Relaxed structures from a DFT study of B on N's site in Si2ON2 (Cmc21)

They can include metastable forms and reference structures, such as a clean host or a free molecule. Learned potentials proposed many of the starting structures, and made any amorphous part.

A periodic cell (BN31O16Si32, charge -2), relaxed in r2SCAN:
80
Lattice="8.8846 -5.5009 0 -8.8846 -5.5009 0 0 -5.5009 -9.712" pbc="T T T"
Si -2.852 -12.946 -9.687
Si -7.269 -10.164 -9.672
Si -1.574 -10.176 -9.7
Si -2.839 -7.409 -9.709
O 0.025 -15.294 -9.61
O -4.425 -12.624 -9.465
O 4.485 -12.512 -9.527
O 0.004 -9.857 -9.478
N 2.63 -14.421 -9.048
N -6.98 -11.741 -9.033
N 1.965 -11.68 -8.972
N 2.533 -8.947 -8.969
N -2.455 -14.449 -8.933
N -1.932 -11.692 -8.942
N 6.967 -11.673 -8.946
N -2.495 -8.927 -8.947
Si -1.537 -11.839 -7.271
Si 1.632 -11.808 -7.287
Si -6.084 -9.089 -7.293
Si -2.91 -9.093 -7.274
Si 2.905 -9.054 -7.286
Si 6.078 -9.124 -7.255
Si -1.533 -6.405 -7.269
Si 1.461 -6.339 -7.32
O -0.057 -7.056 -7.167
O 0.043 -12.111 -7.037
O -4.46 -9.427 -7.045
O 4.487 -9.411 -7.041
B -7.449 -10.134 -6.688
N 2.644 -12.959 -6.565
N 2.514 -7.56 -6.557
N -2.443 -13.1 -6.514
N -1.95 -10.332 -6.525
N 1.956 -10.281 -6.542
N -2.562 -7.578 -6.514
N -1.883 -4.874 -6.482
Si -1.565 -10.186 -4.857
Si 1.594 -10.148 -4.869
Si -6.017 -7.425 -4.871
Si 2.846 -7.363 -4.889
Si 6.004 -7.436 -4.857
Si 1.446 -4.625 -4.873
Si -2.896 -7.445 -4.84
Si -1.558 -4.698 -4.787
O 0.006 -9.856 -4.62
O 4.442 -7.069 -4.641
O -4.448 -7.134 -4.516
O -0.083 -4.386 -4.202
N -1.937 -11.702 -4.102
N 1.967 -11.653 -4.112
N -2.488 -8.955 -4.092
N 6.332 -8.954 -4.104
N -6.439 -8.896 -4.088
N 2.498 -8.896 -4.113
N -1.973 -6.22 -4.072
N 1.937 -6.157 -4.088
Si 2.855 -3.566 -2.454
Si -2.876 -9.1 -2.423
Si 2.86 -9.049 -2.434
Si -7.275 -6.301 -2.432
Si -1.571 -6.347 -2.409
Si 1.572 -6.302 -2.441
Si 7.335 -6.339 -2.432
Si -2.873 -3.584 -2.421
O 0.026 -12.134 -2.205
O -4.451 -9.413 -2.203
O 4.438 -9.365 -2.176
O 0.001 -6.653 -2.147
N -1.969 -10.349 -1.668
N 1.975 -10.305 -1.678
N -6.355 -7.558 -1.693
N 6.439 -7.591 -1.667
N 2.512 -7.531 -1.696
N -1.979 -4.843 -1.653
N 1.945 -4.801 -1.67
N -2.481 -7.602 -1.649
Si 2.914 -7.406 -0.03
Si 1.589 -4.671 -0.001
Si 7.351 -4.676 -0.004
Si 2.875 -1.929 -0.018

A periodic cell (BN31O16Si32), relaxed in r2SCAN:
80
Lattice="8.8846 -5.5009 0 -8.8846 -5.5009 0 0 -5.5009 -9.712" pbc="T T T"
Si -2.853 -12.916 -9.7
Si 7.326 -10.17 -9.704
O -4.426 -12.589 -9.451
O 4.434 -12.567 -9.489
O -0.002 -9.816 -9.48
O 0.016 -15.362 -9.418
N -6.998 -11.755 -9.06
N 2.527 -14.409 -9.032
N -1.928 -11.67 -8.951
N 1.935 -11.666 -8.977
N 6.89 -11.66 -8.955
N -2.502 -8.916 -8.951
N 2.532 -8.935 -8.97
N -2.468 -14.422 -8.946
Si -5.977 -9.001 -7.357
Si 1.426 -6.477 -7.404
Si -1.551 -11.824 -7.278
Si 1.593 -11.79 -7.298
Si -2.875 -9.086 -7.28
Si 2.91 -9.071 -7.295
Si 6.059 -9.085 -7.274
Si -1.623 -6.374 -7.293
O -0.112 -6.955 -7.193
O -4.445 -9.447 -7.053
O 0.026 -12.145 -7.034
O 4.48 -9.409 -7.031
N 2.578 -12.989 -6.564
B -7.123 -10.3 -6.58
N 2.489 -7.555 -6.557
N -2.469 -13.074 -6.522
N -1.938 -10.316 -6.525
N 1.94 -10.278 -6.546
N 7.014 -10.333 -6.52
N -2.59 -7.563 -6.518
Si 1.571 -10.155 -4.869
Si -6.021 -7.415 -4.862
Si 2.833 -7.388 -4.872
Si 5.985 -7.414 -4.861
Si -1.575 -10.178 -4.849
Si -2.899 -7.435 -4.835
Si -1.615 -4.673 -4.816
O 4.414 -7.05 -4.66
Si 1.467 -4.627 -4.724
O -0.004 -9.846 -4.61
O -4.458 -7.105 -4.548
O -0.093 -4.29 -4.387
N -1.953 -11.691 -4.098
N 1.938 -11.668 -4.121
N -6.401 -8.905 -4.07
N -2.501 -8.942 -4.092
N 2.49 -8.909 -4.119
N 6.296 -8.941 -4.112
N -1.964 -6.197 -4.092
N 1.92 -6.169 -4.072
Si -2.853 -9.089 -2.416
Si 2.845 -9.062 -2.443
Si -7.303 -6.327 -2.442
Si -1.586 -6.324 -2.417
Si 1.56 -6.31 -2.411
Si 7.326 -6.338 -2.429
Si -2.904 -3.574 -2.425
Si 2.9 -3.567 -2.422
O 0.013 -12.184 -2.198
O -4.423 -9.432 -2.167
O 4.411 -9.391 -2.161
O -0.013 -6.628 -2.154
N -1.908 -10.321 -1.67
N 1.915 -10.303 -1.697
N -2.493 -7.576 -1.661
N 6.384 -7.569 -1.678
N -6.333 -7.548 -1.703
N 2.495 -7.547 -1.698
N -1.978 -4.815 -1.667
N 1.945 -4.794 -1.676
Si 2.866 -7.39 -0.04
Si -7.298 -4.687 -0.01
Si -1.576 -4.654 0
Si 1.571 -4.649 -0.007
Si -2.883 -1.911 -0.009
Si 2.898 -1.931 -0.034

A periodic cell (BN31O16Si32, charge +2), relaxed in r2SCAN:
80
Lattice="8.8846 -5.5009 0 -8.8846 -5.5009 0 0 -5.5009 -9.712" pbc="T T T"
Si 2.958 -12.795 -9.655
Si 1.398 -9.963 -9.66
O 0.01 -15.327 -9.441
O -4.391 -12.749 -9.402
O 4.509 -12.48 -9.446
O -0.148 -9.865 -9.394
N -6.92 -11.616 -9.08
N -2.442 -14.5 -9.006
N 2.455 -14.276 -8.95
N -2.006 -11.721 -8.992
N 6.999 -11.73 -9.017
N -2.598 -8.959 -8.982
N 2.232 -11.318 -8.735
N 2.213 -8.635 -8.701
Si 1.496 -7.095 -7.777
Si 2.99 -9.893 -7.665
Si -1.551 -6.437 -7.352
Si -1.654 -11.879 -7.329
O 4.488 -9.628 -7.262
Si 6.096 -9.181 -7.349
Si -6.026 -9.109 -7.317
Si -2.887 -9.103 -7.292
O -0.019 -7.052 -7.297
O -0.056 -12.22 -7.193
Si 1.492 -11.881 -7.147
O -4.456 -9.368 -6.998
N -1.98 -10.376 -6.561
N 6.344 -7.657 -6.577
N -1.842 -4.905 -6.578
N 2.427 -13.124 -6.47
N 1.917 -10.343 -6.454
N -2.494 -7.606 -6.543
N 2.429 -6.677 -6.416
B 2.264 -5.231 -6.393
Si -1.602 -10.221 -4.885
Si -2.857 -7.453 -4.87
Si 5.987 -7.475 -4.894
Si -1.547 -4.715 -4.878
Si 1.558 -10.089 -4.795
Si -5.999 -7.382 -4.81
Si 2.812 -7.218 -4.773
O 4.425 -7.092 -4.65
Si 1.599 -4.622 -4.67
O -0.035 -9.853 -4.648
O -4.42 -7.058 -4.647
O 0.004 -4.3 -4.619
N -1.924 -11.754 -4.151
N 6.34 -9 -4.158
N 1.996 -11.594 -4.077
N -2.55 -8.99 -4.134
N 2.395 -8.762 -4.107
N -1.875 -6.239 -4.121
N -6.391 -8.837 -3.99
N 1.987 -6.061 -3.837
Si -2.859 -9.134 -2.453
Si 7.35 -6.378 -2.476
Si -2.918 -3.589 -2.48
Si 2.815 -8.945 -2.423
Si -7.291 -6.257 -2.42
Si -1.595 -6.343 -2.43
Si 2.92 -3.52 -2.367
O 0.044 -12.184 -2.192
O 4.378 -9.3 -2.225
Si 1.535 -6.219 -2.247
O 4.456 -3.954 -2.109
O -0.029 -6.551 -2.02
N -1.896 -10.361 -1.727
N 1.913 -10.214 -1.69
N -2.498 -7.616 -1.71
N 6.407 -7.603 -1.714
N -6.288 -7.477 -1.683
N -2.052 -4.849 -1.695
N 2.478 -7.455 -1.56
N 1.913 -4.667 -1.526
Si -5.917 -7.28 -0.071
Si 7.359 -4.724 -0.057
Si -2.821 -7.509 -0.038
Si -1.72 -4.711 -0.026
Si -7.314 -4.558 -0.017
Si -2.841 -1.937 -0.047

A periodic cell (BN31O16Si32, charge +4), relaxed in r2SCAN:
80
Lattice="8.8846 -5.5009 0 -8.8846 -5.5009 0 0 -5.5009 -9.712" pbc="T T T"
Si 1.55 -15.49 -9.625
Si 2.826 -12.741 -9.605
O -4.293 -12.797 -9.376
O 4.4 -12.643 -9.387
O -0.185 -9.785 -9.429
O 0.013 -15.766 -9.348
N -2.336 -14.545 -8.99
N -1.906 -11.781 -8.98
N 6.863 -11.832 -8.984
N -2.697 -9.077 -8.98
N 2.152 -14.134 -8.753
N 2.175 -8.563 -8.761
N -6.57 -11.454 -8.733
N 2.189 -11.214 -8.74
Si 2.98 -9.807 -7.697
Si 1.455 -7.216 -7.709
B -5.734 -11.273 -7.379
O 4.49 -9.6 -7.353
Si 6.112 -9.226 -7.356
Si -1.614 -11.954 -7.307
Si -2.783 -9.199 -7.314
O -0.053 -7.079 -7.275
Si -1.642 -6.503 -7.343
O -0.009 -12.181 -7.074
Si 1.505 -11.717 -7.114
O -5.046 -10.054 -7.126
Si -6.423 -8.954 -7.031
N 6.386 -7.72 -6.563
N 2.69 -6.873 -6.55
N -1.91 -4.992 -6.571
N -2.054 -10.469 -6.517
N 1.894 -10.161 -6.459
N -2.619 -7.71 -6.539
N 2.586 -12.854 -6.427
Si 6.048 -7.525 -4.873
Si -1.565 -4.765 -4.891
Si 1.57 -4.38 -4.872
Si -1.61 -10.264 -4.832
Si 1.542 -9.939 -4.781
Si -2.873 -7.502 -4.82
Si 2.923 -7.137 -4.804
O -0.067 -9.78 -4.675
Si -5.963 -7.175 -4.728
O -0.03 -4.26 -4.714
O 4.517 -7.042 -4.612
O -4.378 -6.978 -4.516
N 6.317 -9.066 -4.152
N -1.822 -6.308 -4.157
N -1.845 -11.817 -4.132
N -2.606 -9.056 -4.118
N 2.372 -8.62 -4.073
N 2.05 -5.868 -4.063
N 2.016 -11.409 -4.007
N -6.44 -8.664 -4.013
Si -1.553 -6.384 -2.465
Si -2.945 -3.649 -2.48
Si -2.878 -9.17 -2.426
Si 2.803 -8.85 -2.386
Si 7.343 -6.436 -2.442
Si -7.314 -6.13 -2.363
Si 1.58 -6.101 -2.406
Si 2.885 -3.399 -2.382
O 4.344 -9.295 -2.209
O 0.036 -6.488 -2.156
O 0.053 -12.143 -2.133
O -4.473 -9.345 -2.092
N -1.96 -10.431 -1.696
N -2.398 -7.675 -1.706
N 6.398 -7.675 -1.69
N -2.089 -4.924 -1.702
N 1.896 -10.108 -1.575
N -6.307 -7.349 -1.616
N 2.466 -7.339 -1.568
N 1.879 -4.571 -1.601
Si -1.722 -4.773 -0.051
Si -2.71 -7.57 -0.04
Si -5.816 -7.241 -0.034
Si 7.322 -4.859 -0.034
Si 1.358 -4.411 -0.021
Si -2.953 -2.022 -0.047

A periodic cell (BN31O16Si32, charge -1, atomic moments summing to 0.4 μB), relaxed in r2SCAN:
80
Lattice="8.8846 -5.5009 0 -8.8846 -5.5009 0 0 -5.5009 -9.712" pbc="T T T"
Si -2.85 -12.935 -9.693
Si -7.278 -10.175 -9.71
Si -1.575 -10.168 -9.707
Si 7.339 -10.18 -9.709
O 0.023 -15.338 -9.501
O -4.422 -12.608 -9.458
O 4.458 -12.539 -9.516
O 0 -9.835 -9.479
N 2.57 -14.41 -9.041
N -6.979 -11.739 -9.045
N 1.95 -11.669 -8.976
N 6.924 -11.671 -8.951
N -2.504 -8.927 -8.952
N 2.535 -8.939 -8.97
N -2.459 -14.44 -8.94
N -1.926 -11.685 -8.948
Si 1.451 -6.411 -7.36
Si -1.542 -11.834 -7.276
Si 1.615 -11.796 -7.294
Si -2.897 -9.094 -7.279
Si 2.911 -9.061 -7.291
Si 6.074 -9.109 -7.265
Si -6.031 -9.041 -7.326
Si -1.578 -6.397 -7.284
O -0.082 -7.012 -7.195
O -4.456 -9.44 -7.052
O 0.037 -12.13 -7.034
O 4.488 -9.413 -7.034
N 2.613 -12.968 -6.566
B -7.295 -10.212 -6.623
N 2.509 -7.559 -6.558
N -2.449 -13.092 -6.518
N -1.948 -10.328 -6.526
N 1.95 -10.278 -6.546
N -2.576 -7.575 -6.516
N -1.859 -4.853 -6.504
Si -1.57 -10.184 -4.855
Si 1.582 -10.148 -4.872
Si -6.02 -7.418 -4.868
Si 2.846 -7.372 -4.883
Si 5.999 -7.428 -4.86
Si -2.899 -7.444 -4.837
Si -1.588 -4.69 -4.797
Si 1.452 -4.626 -4.785
O 4.434 -7.059 -4.652
O 0 -9.848 -4.62
O -4.453 -7.126 -4.529
O -0.096 -4.346 -4.264
N -1.938 -11.7 -4.1
N 1.953 -11.657 -4.119
N -2.495 -8.952 -4.092
N 6.309 -8.952 -4.109
N -6.426 -8.895 -4.077
N 2.494 -8.899 -4.118
N -1.973 -6.213 -4.08
N 1.937 -6.161 -4.079
Si -2.866 -9.098 -2.419
Si 2.854 -9.05 -2.441
Si -7.287 -6.314 -2.44
Si -1.578 -6.34 -2.413
Si 1.567 -6.303 -2.428
Si 7.333 -6.342 -2.43
Si -2.889 -3.582 -2.423
Si 2.876 -3.564 -2.438
O 0.022 -12.158 -2.199
O -4.439 -9.423 -2.188
O 4.424 -9.375 -2.167
O -0.005 -6.642 -2.156
N -1.938 -10.338 -1.669
N 1.946 -10.302 -1.695
N -6.341 -7.551 -1.697
N -2.485 -7.594 -1.655
N 6.416 -7.585 -1.673
N 2.501 -7.536 -1.697
N -1.98 -4.834 -1.66
N 1.943 -4.796 -1.671
Si 2.887 -7.396 -0.036
Si 1.579 -4.657 -0.004
Si -2.864 -1.913 -0.005
Si 2.889 -1.928 -0.025

A periodic cell (BN31O16Si32, charge +1, atomic moments summing to 0.7 μB), relaxed in r2SCAN:
80
Lattice="8.8846 -5.5009 0 -8.8846 -5.5009 0 0 -5.5009 -9.712" pbc="T T T"
Si -2.844 -12.902 -9.709
Si 7.302 -10.171 -9.71
O 4.419 -12.592 -9.474
O 0.001 -9.791 -9.482
O -0.004 -15.387 -9.395
O -4.417 -12.56 -9.446
N -2.482 -14.414 -8.961
N 2.497 -14.399 -9.004
N -6.978 -11.726 -8.993
N -1.912 -11.666 -8.959
N 1.928 -11.655 -8.973
N 6.866 -11.661 -8.968
N -2.505 -8.919 -8.958
N 2.528 -8.925 -8.962
Si -5.926 -8.942 -7.352
Si 1.384 -6.572 -7.369
Si -1.548 -11.824 -7.284
Si 1.578 -11.788 -7.295
Si -2.859 -9.091 -7.286
Si 2.909 -9.097 -7.29
Si 6.047 -9.07 -7.291
Si -1.673 -6.368 -7.307
O -0.156 -6.958 -7.172
O -4.434 -9.467 -7.051
O 0.023 -12.164 -7.025
O 4.475 -9.407 -7.027
B -7.049 -10.343 -6.648
N -2.473 -13.068 -6.53
N 2.576 -12.98 -6.546
N -1.925 -10.314 -6.528
N 1.934 -10.288 -6.535
N 6.987 -10.329 -6.546
N -2.617 -7.563 -6.524
N 2.477 -7.588 -6.533
Si 1.559 -10.156 -4.859
Si 2.858 -7.422 -4.855
Si 6.005 -7.411 -4.864
Si -1.619 -4.675 -4.854
Si -1.574 -10.17 -4.85
Si -6.01 -7.385 -4.845
Si -2.896 -7.428 -4.837
O 4.427 -7.065 -4.659
Si 1.513 -4.645 -4.698
O -0.006 -9.829 -4.602
O -0.05 -4.284 -4.566
O -4.452 -7.09 -4.526
N -1.946 -11.684 -4.101
N 1.925 -11.668 -4.104
N -6.39 -8.902 -4.08
N -2.505 -8.935 -4.097
N 2.494 -8.926 -4.1
N 6.333 -8.938 -4.115
N -1.945 -6.188 -4.106
N 1.939 -6.18 -4.082
Si -2.853 -9.077 -2.42
Si 2.858 -9.077 -2.427
Si -7.322 -6.326 -2.428
Si -1.584 -6.318 -2.426
Si 1.559 -6.322 -2.408
Si 7.315 -6.332 -2.429
Si -2.894 -3.574 -2.432
Si 2.9 -3.568 -2.409
O 0 -12.183 -2.175
O -4.425 -9.416 -2.163
O 4.423 -9.402 -2.163
O -0.01 -6.633 -2.176
N -1.912 -10.312 -1.676
N 1.919 -10.312 -1.673
N -6.359 -7.551 -1.679
N -2.498 -7.562 -1.672
N 2.491 -7.556 -1.692
N 6.368 -7.564 -1.684
N -1.955 -4.806 -1.679
N 1.943 -4.801 -1.681
Si 2.853 -7.378 -0.035
Si -7.324 -4.668 -0.001
Si -1.568 -4.65 -0.008
Si 1.565 -4.64 -0.009
Si -2.897 -1.918 -0.018
Si 2.921 -1.925 -0.016

A periodic cell (BN31O16Si32, charge +3, atomic moments summing to 0.6 μB), relaxed in r2SCAN:
80
Lattice="8.8846 -5.5009 0 -8.8846 -5.5009 0 0 -5.5009 -9.712" pbc="T T T"
Si -7.341 -10.051 -9.707
Si 1.392 -9.958 -9.67
Si 2.944 -12.786 -9.646
O -0.012 -15.329 -9.42
O -4.386 -12.713 -9.402
O 4.496 -12.507 -9.422
O -0.149 -9.85 -9.397
N -2.471 -14.508 -9.019
N -1.986 -11.732 -8.997
N 6.989 -11.746 -9.026
N -6.92 -11.597 -9.033
N -2.613 -8.978 -8.983
N 2.423 -14.269 -8.906
N 2.226 -11.308 -8.732
N 2.201 -8.621 -8.698
Si 1.449 -7.145 -7.796
Si 2.983 -9.887 -7.663
Si 6.082 -9.181 -7.36
Si -1.58 -6.449 -7.361
Si -1.649 -11.891 -7.332
O 4.471 -9.608 -7.25
Si -2.88 -9.125 -7.293
Si -5.989 -9.018 -7.283
O -0.044 -7.072 -7.275
O -0.052 -12.243 -7.179
Si 1.479 -11.86 -7.145
O -4.465 -9.426 -6.981
N -1.974 -10.389 -6.561
N 6.347 -7.665 -6.582
N -2.528 -7.618 -6.551
N -1.872 -4.919 -6.596
N 1.903 -10.327 -6.451
N 2.447 -13.085 -6.446
N 2.429 -6.717 -6.419
B 2.378 -5.324 -6.448
Si -1.604 -10.225 -4.882
Si -2.85 -7.456 -4.869
Si 6.012 -7.482 -4.898
Si -1.554 -4.726 -4.91
Si 1.545 -10.078 -4.789
Si -5.981 -7.333 -4.783
Si 2.843 -7.243 -4.75
O 0.031 -4.296 -4.768
O 4.443 -7.093 -4.66
Si 1.599 -4.583 -4.653
O -0.042 -9.836 -4.638
O -4.405 -7.034 -4.617
N -1.913 -11.759 -4.151
N 6.366 -9.007 -4.16
N 1.989 -11.574 -4.059
N -2.559 -8.995 -4.14
N 2.392 -8.761 -4.091
N -1.846 -6.244 -4.137
N -6.375 -8.822 -4.005
N 2.003 -6.04 -3.876
Si -2.854 -9.134 -2.456
Si 7.342 -6.382 -2.471
Si -2.911 -3.6 -2.483
Si 2.822 -8.954 -2.407
Si -1.585 -6.347 -2.44
Si -7.307 -6.243 -2.403
Si 2.929 -3.507 -2.357
Si 1.546 -6.212 -2.261
O 0.037 -12.186 -2.176
O 4.382 -9.316 -2.233
O -4.427 -9.444 -2.108
O -0.011 -6.549 -2.051
N -1.901 -10.364 -1.728
N 1.908 -10.207 -1.662
N -2.49 -7.615 -1.718
N 6.394 -7.61 -1.718
N -6.3 -7.467 -1.674
N -2.04 -4.855 -1.701
N 2.484 -7.45 -1.56
N 1.915 -4.66 -1.538
Si -5.91 -7.249 -0.066
Si 7.339 -4.732 -0.057
Si -2.853 -1.953 -0.051
Si -2.819 -7.507 -0.045
Si -1.718 -4.719 -0.03

A periodic cell (BN63O32Si64, charge -2), relaxed in r2SCAN:
160
Lattice="-8.8846 0 9.712 8.8846 0 9.712 -8.8846 11.0019 0" pbc="T T T"
N -6.361 7.554 0.736
Si -1.542 4.664 2.435
Si -6.017 7.444 2.424
Si -7.439 10.169 2.394
Si -2.814 1.89 2.456
O -8.961 9.46 2.534
O -4.44 7.087 2.667
B 1.461 0.865 3.036
N -1.885 0.643 3.223
N -2.464 3.418 3.194
N -6.939 6.187 3.172
N -6.404 8.93 3.157
Si 1.454 0.882 4.849
Si -7.309 6.365 4.841
Si -6.055 9.146 4.819
Si -1.55 0.816 4.919
Si -6.014 3.596 4.86
Si -2.873 3.571 4.858
Si -1.582 6.331 4.857
O -4.442 3.934 5.088
O -8.889 6.666 5.092
O -4.457 9.414 5.081
O -0.078 1.123 5.512
N -6.387 2.085 5.613
N -2.556 2.055 5.605
N 2.456 2.118 5.64
N -6.945 4.847 5.591
N -1.948 4.819 5.612
N -6.394 7.607 5.597
N -2.511 7.573 5.608
N -10.86 10.295 5.631
N -6.949 10.35 5.641
Si -6.026 1.942 7.299
Si -2.879 1.926 7.287
Si 2.851 1.947 7.276
Si -7.307 4.703 7.266
Si -1.567 4.675 7.281
Si 1.584 4.681 7.27
Si -11.76 7.421 7.285
Si -2.879 7.429 7.283
Si -6.026 7.461 7.265
Si -10.456 10.173 7.295
Si -7.319 10.202 7.284
Si -1.578 10.18 7.283
O -4.45 1.622 7.539
O 4.43 1.622 7.536
O -8.879 4.364 7.52
O 0.007 4.368 7.519
O -4.454 7.114 7.522
O -8.89 9.852 7.578
N -6.938 0.7 8.044
N -2.478 3.431 8.039
N -6.363 3.482 8.004
N -10.834 6.179 8.043
N -6.952 6.216 8.021
N -1.953 6.185 8.039
N 1.944 6.192 8.029
N -11.384 8.924 8.046
N -2.498 8.934 8.042
N -6.388 8.956 8.044
N -1.97 0.677 8.052
N 1.943 0.704 8.057
N 2.502 3.455 8.056
Si -1.581 0.836 9.718
Si 1.574 0.844 9.719
Si 7.333 0.837 9.706
Si -11.74 3.57 9.73
Si -5.979 3.606 9.682
Si -2.858 3.595 9.71
Si 2.878 3.586 9.72
Si -10.456 6.331 9.714
Si -7.31 6.346 9.699
Si -1.568 6.34 9.713
Si 1.581 6.334 9.704
Si -14.914 9.077 9.691
Si -11.763 9.08 9.714
Si -6.017 9.098 9.708
Si -2.864 9.098 9.718
Si -7.29 0.843 9.767
O -8.879 1.213 9.837
O -4.412 4 9.914
O -8.886 6.67 9.949
O 0.006 6.662 9.94
O -13.333 9.399 9.944
O -0.004 1.157 9.97
O 4.455 3.904 9.971
O -4.442 9.413 9.958
N -6.267 2.092 10.374
N -6.93 4.842 10.441
N -15.891 10.261 10.387
N -2.498 2.086 10.467
N 2.513 2.075 10.479
N 6.405 2.066 10.487
N -10.815 4.821 10.474
N -1.919 4.827 10.469
N 1.945 4.823 10.466
N -11.381 7.57 10.471
N -6.395 7.592 10.462
N -2.5 7.578 10.469
N -10.836 10.323 10.473
N -6.939 10.336 10.476
N -1.954 10.344 10.472
Si -6.082 1.925 12.132
Si -2.898 1.936 12.141
Si 2.903 1.93 12.148
Si -7.27 4.692 12.128
Si -1.567 4.678 12.145
Si 1.581 4.679 12.139
Si -11.757 7.419 12.143
Si -6.03 7.444 12.136
Si -2.892 7.427 12.142
Si -1.546 10.116 12.145
Si -10.464 10.186 12.145
Si -7.309 10.195 12.145
O -4.449 1.634 12.375
O 4.477 1.596 12.399
O -8.853 4.379 12.378
O 0.008 4.353 12.393
O -4.464 7.08 12.371
O -8.884 9.872 12.389
N -1.951 0.693 12.895
N 1.957 0.7 12.901
N -2.489 3.441 12.904
N 2.515 3.442 12.895
N -6.244 3.559 12.855
N -10.83 6.176 12.896
N -6.98 6.232 12.878
N -1.951 6.189 12.894
N -11.379 8.931 12.894
N -2.584 8.944 12.897
N -6.381 8.957 12.895
Si -6.007 3.58 14.548
Si -1.58 0.832 14.567
Si 1.572 0.844 14.574
Si -2.875 3.582 14.575
Si -7.325 6.336 14.555
Si -1.575 6.334 14.567
Si -11.777 9.086 14.563
Si -6.037 9.094 14.575
Si -2.903 9.077 14.575
O -0.005 1.164 14.803
O -8.898 6.661 14.822
O -4.47 9.405 14.85
O -4.432 3.907 14.868
N -2.497 2.072 15.329
N -6.933 4.84 15.311
N -1.935 4.822 15.324
N -6.402 7.578 15.31
N -2.514 7.562 15.322
N -10.835 10.32 15.319
N -6.957 10.336 15.326
Si -2.882 1.924 17
Si -1.571 4.672 16.998
Si -6.018 7.429 16.979
Si -7.311 10.2 17.013
O -4.447 7.087 17.228
O -8.889 9.858 17.232
N -1.972 0.676 17.75
N -6.373 8.936 17.719
N -2.488 3.429 17.763

A periodic cell (BN63O32Si64), relaxed in r2SCAN:
160
Lattice="-8.8846 0 9.712 8.8846 0 9.712 -8.8846 11.0019 0" pbc="T T T"
N -6.359 7.554 0.738
Si -7.456 10.021 2.312
Si -2.835 1.913 2.435
Si -1.557 4.668 2.431
Si -5.991 7.417 2.415
O -8.999 9.562 2.525
O -4.424 7.097 2.677
B 1.817 0.684 3.143
N -1.87 0.67 3.185
N -2.481 3.425 3.19
N -6.933 6.191 3.172
N -6.407 8.927 3.164
Si -7.314 6.342 4.842
Si -6.042 9.096 4.848
Si -1.595 0.819 4.887
Si -6.013 3.588 4.851
Si -2.878 3.581 4.858
Si -1.577 6.33 4.86
Si 1.507 0.857 5.001
O -4.445 3.934 5.093
O -8.887 6.667 5.09
O -4.459 9.415 5.064
O -0.063 1.19 5.298
N -6.376 2.072 5.599
N -2.554 2.057 5.602
N -6.953 4.828 5.589
N -1.941 4.816 5.611
N -6.39 7.581 5.603
N -2.511 7.572 5.605
N -10.838 10.301 5.615
N 2.497 2.099 5.67
N -6.936 10.32 5.665
Si -6.019 1.929 7.275
Si -2.884 1.924 7.288
Si 2.893 1.938 7.323
Si -7.317 4.687 7.26
Si -1.567 4.673 7.283
Si 1.578 4.669 7.281
Si -11.755 7.417 7.285
Si -6.018 7.43 7.276
Si -2.874 7.424 7.279
Si -10.459 10.171 7.29
Si -7.308 10.171 7.325
Si -1.568 10.172 7.284
O -8.883 4.348 7.522
O 0.005 4.345 7.529
O -4.447 7.099 7.524
O -4.452 1.6 7.551
O 4.463 1.597 7.56
O -8.887 9.857 7.558
N -6.955 0.688 8.016
N -1.95 0.683 8.038
N -2.494 3.432 8.036
N -6.371 3.46 7.996
N -10.823 6.182 8.039
N -6.951 6.193 8.024
N -1.942 6.187 8.036
N 1.941 6.183 8.029
N -11.384 8.927 8.04
N -2.508 8.937 8.034
N 1.957 0.688 8.059
N 2.514 3.448 8.061
N -6.387 8.925 8.055
Si -7.293 0.81 9.701
Si -1.564 0.833 9.708
Si 1.581 0.837 9.727
Si 7.327 0.829 9.717
Si -11.742 3.582 9.721
Si -6 3.611 9.662
Si -2.859 3.59 9.709
Si 2.883 3.587 9.729
Si -10.454 6.332 9.711
Si -7.317 6.339 9.698
Si -1.568 6.341 9.71
Si 1.575 6.328 9.704
Si -14.884 9.055 9.666
Si -11.749 9.082 9.713
Si -6.023 9.077 9.722
Si -2.886 9.082 9.704
O -4.43 3.937 9.939
O -13.322 9.41 9.947
O -8.865 1.138 9.999
O 0.007 1.163 9.962
O 4.456 3.909 9.978
O -8.885 6.667 9.953
O 0.005 6.667 9.951
O -4.454 9.399 9.961
N -6.342 2.091 10.388
N -6.94 4.829 10.444
N -15.886 10.242 10.364
N -2.481 2.081 10.463
N 2.522 2.07 10.476
N 6.41 2.075 10.474
N -10.816 4.824 10.471
N -1.93 4.829 10.466
N 1.944 4.822 10.467
N -11.379 7.572 10.468
N -6.395 7.571 10.467
N -2.505 7.575 10.467
N -10.822 10.325 10.467
N -6.942 10.323 10.472
N -1.997 10.34 10.461
Si -2.833 1.932 12.137
Si 2.899 1.921 12.146
Si -5.95 2.004 12.063
Si -7.305 4.698 12.122
Si -1.561 4.683 12.14
Si 1.583 4.676 12.139
Si -11.737 7.424 12.141
Si -6.027 7.426 12.138
Si -2.898 7.414 12.138
Si -1.63 10.129 12.126
Si -10.445 10.177 12.14
Si -7.303 10.179 12.144
O -4.407 1.607 12.375
O 4.474 1.582 12.398
O -8.869 4.327 12.378
O 0.01 4.357 12.392
O -4.464 7.052 12.373
O -8.874 9.849 12.39
N -1.924 0.686 12.895
N 1.956 0.688 12.893
N -2.48 3.439 12.898
N 2.517 3.437 12.888
N -6.322 3.502 12.864
N -10.813 6.179 12.895
N -6.983 6.21 12.883
N -1.944 6.192 12.89
N -11.374 8.937 12.893
N -6.368 8.942 12.891
N -2.602 8.94 12.896
Si -1.566 0.828 14.571
Si 1.575 0.832 14.564
Si -6.008 3.578 14.565
Si -2.862 3.579 14.57
Si -7.326 6.326 14.562
Si -1.574 6.333 14.564
Si -11.766 9.084 14.562
Si -6.025 9.079 14.57
Si -2.901 9.071 14.581
O 0.004 1.159 14.815
O -4.435 3.896 14.821
O -8.893 6.656 14.833
O -4.462 9.408 14.861
N -2.494 2.069 15.326
N -6.942 4.818 15.315
N -1.938 4.823 15.322
N -6.385 7.559 15.304
N -2.507 7.564 15.323
N -10.835 10.322 15.324
N -6.958 10.319 15.312
Si -2.853 1.925 17.003
Si -1.57 4.675 16.995
Si -6.008 7.409 16.973
Si -7.315 10.169 16.987
O -4.44 7.075 17.233
O -8.884 9.827 17.237
N -6.36 8.925 17.707
N -1.914 0.688 17.751
N -2.491 3.436 17.758
